Relaxed structures: MgGeO3

Biaxial strain was applied to MgGeO3 in the (001) plane. Positive strain is tensile. Indices refer to the conventional cell of the ordered crystal (Pnma). The atoms and the rest of the lattice relaxed, so that the only stress is the imposed one.

MgGeO3 (Pnma), relaxed in PBEsol (VASP):
{"group": "Pnma", "cell": {"a": 5.143, "b": 7.251, "c": 4.963}, "sites": [["Ge", "4b", 0, 0, 0.5], ["Mg", "4c", 0.0596, 0.25, 0.9844], ["O", "4c", 0.0542, 0.75, 0.6226], ["O", "8d", 0.1941, 0.5642, 0.1878]]}

MgGeO3 (Pnma), relaxed in LDA (CP2K):
{"group": "Pnma", "cell": {"a": 5.094, "b": 7.182, "c": 4.929}, "sites": [["Ge", "4b", 0, 0, 0.5], ["Mg", "4c", 0.0571, 0.25, 0.9853], ["O", "4c", 0.0531, 0.75, 0.6197], ["O", "8d", 0.1952, 0.5628, 0.1886]]}

MgGeO3 (Pnma), -0.5% biaxial strain in the (001) plane, relaxed in PBEsol (VASP):
{"group": "Pnma", "cell": {"a": 5.117, "b": 7.214, "c": 4.98}, "sites": [["Ge", "4b", 0, 0, 0.5], ["Mg", "4c", 0.0586, 0.25, 0.9857], ["O", "4c", 0.0544, 0.75, 0.6223], ["O", "8d", 0.1934, 0.5638, 0.1874]]}

MgGeO3 (Pnma), -0.5% biaxial strain in the (001) plane, relaxed in LDA (CP2K):
{"group": "Pnma", "cell": {"a": 5.068, "b": 7.146, "c": 4.943}, "sites": [["Ge", "4b", 0, 0, 0.5], ["Mg", "4c", 0.0563, 0.25, 0.9859], ["O", "4c", 0.0532, 0.75, 0.6195], ["O", "8d", 0.1948, 0.5625, 0.1884]]}

MgGeO3 (Pnma), +0.5% biaxial strain in the (001) plane, relaxed in PBEsol (VASP):
{"group": "Pnma", "cell": {"a": 5.169, "b": 7.287, "c": 4.946}, "sites": [["Ge", "4b", 0, 0, 0.5], ["Mg", "4c", 0.0605, 0.25, 0.9832], ["O", "4c", 0.054, 0.75, 0.6229], ["O", "8d", 0.1947, 0.5646, 0.1883]]}

MgGeO3 (Pnma), +0.5% biaxial strain in the (001) plane, relaxed in LDA (CP2K):
{"group": "Pnma", "cell": {"a": 5.119, "b": 7.218, "c": 4.914}, "sites": [["Ge", "4b", 0, 0, 0.5], ["Mg", "4c", 0.058, 0.25, 0.9847], ["O", "4c", 0.053, 0.75, 0.6199], ["O", "8d", 0.1956, 0.5631, 0.1889]]}

MgGeO3 (Pnma), +1% biaxial strain in the (001) plane, relaxed in PBEsol (VASP):
{"group": "Pnma", "cell": {"a": 5.195, "b": 7.323, "c": 4.93}, "sites": [["Ge", "4b", 0, 0, 0.5], ["Mg", "4c", 0.0615, 0.25, 0.9821], ["O", "4c", 0.0537, 0.75, 0.6232], ["O", "8d", 0.1953, 0.565, 0.1888]]}

MgGeO3 (Pnma), +1% biaxial strain in the (001) plane, relaxed in LDA (CP2K):
{"group": "Pnma", "cell": {"a": 5.145, "b": 7.254, "c": 4.899}, "sites": [["Ge", "4b", 0, 0, 0.5], ["Mg", "4c", 0.0589, 0.25, 0.9841], ["O", "4c", 0.0528, 0.75, 0.62], ["O", "8d", 0.1961, 0.5634, 0.1893]]}

MgGeO3 (Pnma), +1% biaxial strain in the (001) plane, other dimensions held, relaxed in PBEsol (VASP):
{"group": "Pnma", "cell": {"a": 5.195, "b": 7.323, "c": 4.963}, "sites": [["Ge", "4b", 0, 0, 0.5], ["Mg", "4c", 0.0601, 0.25, 0.9832], ["O", "4c", 0.0539, 0.75, 0.6225], ["O", "8d", 0.1952, 0.5645, 0.189]]}

MgGeO3 (Pnma), +1% biaxial strain in the (001) plane, other dimensions held, relaxed in LDA (CP2K):
{"group": "Pnma", "cell": {"a": 5.145, "b": 7.254, "c": 4.929}, "sites": [["Ge", "4b", 0, 0, 0.5], ["Mg", "4c", 0.0575, 0.25, 0.9847], ["O", "4c", 0.053, 0.75, 0.6196], ["O", "8d", 0.1962, 0.5631, 0.1895]]}
